Monoclinic Cu4In3Bi from first principles

Cu4In3Bi was modelled from Cu4Sn3Bi (Pmm2; itself made from SnCu by substitution) by replacing Sn by In, then rearranging the In and Bi atoms into a pattern of space group C2/m.

Structure relaxed by r2SCAN in our DFT code. Also run on that structure: the hybrid HSE12 (our DFT code). Relaxed separately: the machine-learned potential PET-MAD-S 1.6.

Computing times, on virtual CPUs of a shared AMD EPYC server
Method | k-points | One run
r2SCAN (our DFT code) | 6×6×6 | 2.8 min on 2 CPUs
r2SCAN (VASP) | 6×6×6 | not given
r2SCAN+SOC (our DFT code) | 6×6×6 | 3.5 min on 8 CPUs
HSE06 (our DFT code) | 6×6×6 | 2.1 min on 16 CPUs
HSE12 (our DFT code) | 6×6×6 | 1.7 min on 16 CPUs
PET-MAD-S 1.6 | n/a | under 1 s on 1 CPU
One run is the wall time to compute the 16-atom cell from scratch, at fixed geometry with those k-points, plus any analysis of its bands, orbitals and charges, which differs between methods.

HSE12 tends to make a metal's bands too wide and its moments too large, so a GGA is often nearer to measurement. HSE12 is a refit of the screened hybrid HSE06, with more exact exchange. The density of states is a broadened average over interpolated bands, and can be 20% or more from the value at the Fermi level itself.

data_Cu4In3Bi
_symmetry_space_group_name_H-M 'C2/m'
_symmetry_Int_Tables_number 12
_cell_length_a 10.047
_cell_length_b 8.378
_cell_length_c 8.846
_cell_angle_alpha 90
_cell_angle_beta 124.53
_cell_angle_gamma 90
loop_
_atom_site_label
_atom_site_fract_x
_atom_site_fract_y
_atom_site_fract_z
Cu1 0 0 0.5
Cu2 0 0.5 0.5
Cu3 0.2526 0 0.5032
Cu4 0.25 0.25 0
Cu5 0 0.2554 0
In1 0.2923 0.2492 0.3346
In2 0.462 0 0.1698
Bi1 0.0428 0 0.8307

At 0 K, PBEsol in our DFT code finds no imaginary vibration at the zone centre. In r2SCAN another ordering, of space group Cm, lies 11 meV/atom lower.

Formation energy (eV/atom): r2SCAN gives 0.039, PET-MAD-S 1.6 gives 0.044
Volume per atom (Å³): r2SCAN gives 19.17, PET-MAD-S 1.6 gives 19.19
Bulk modulus (GPa): PET-MAD-S 1.6 gives 77
Density of states within 0.4 eV of E_F (states/eV per atom): r2SCAN gives 0.37, HSE12 gives 0.31

It has no band gap in r2SCAN. It has none in HSE06 or HSE12 either.